Crystal record: Zr4SSe6Te (Cm)

This crystal was built from Mo4SSe6Te (Cm; itself made from MoSe2 by substitution) by replacing Mo by Zr.

How was it computed?
Structure relaxed by r2SCAN+D3(BJ) in the program VASP. Relaxed separately: rev-vdW-DF2 (VASP).

Computing times, on virtual CPUs of a shared Intel Xeon server
Method | k-points | One run
r2SCAN+D3(BJ) (VASP) | 9×5×9 | 5.2 min on 16 CPUs
rev-vdW-DF2 (VASP) | 9×5×9 | 3.6 min on 16 CPUs
One run is the wall time to compute the 12-atom cell from scratch, at fixed geometry with those k-points, plus any analysis of its bands, orbitals and charges, which differs between methods.

Spin-orbit coupling is left out of the properties listed below, though the crystal holds Te. The formation energy's elemental references include the S8 molecule. The density of states is a broadened average over interpolated bands, and can be 20% or more from the value at the Fermi level itself.

Where are the atoms?
The crystal is monoclinic (Cm). Its primitive cell in fractional coordinates:
a, b, c = 3.703, 6.41, 13.686 Å; α, β, γ = 76.29°, 97.77°, 90°
S 0.0634 0.2739 0.1268
Se 0.4413 0.2194 0.8826
Se 0.6852 0.6555 0.3704
Se 0.5591 0.7682 0.1183
Se 0.9425 0.7255 0.8851
Se 0.1852 0.1424 0.3704
Se 0.8151 0.8514 0.6301
Zr 0.8825 0.4544 0.765
Zr 0.1247 0.539 0.2495
Zr 0.3774 0.9515 0.7547
Zr 0.6172 0.0529 0.2344
Te 0.3064 0.3659 0.6128

What does the calculation predict?
Property | Method and value
Band gap (eV) | r2SCAN+D3(BJ) gives 0.18, rev-vdW-DF2 gives 0.00
Formation energy (eV/atom) | r2SCAN+D3(BJ) gives −1.377, rev-vdW-DF2 gives −1.198
Volume per atom (Å³) | r2SCAN+D3(BJ) gives 26.04, rev-vdW-DF2 gives 25.68
Density of states within 0.4 eV of E_F (states/eV per atom) | rev-vdW-DF2 gives 0.40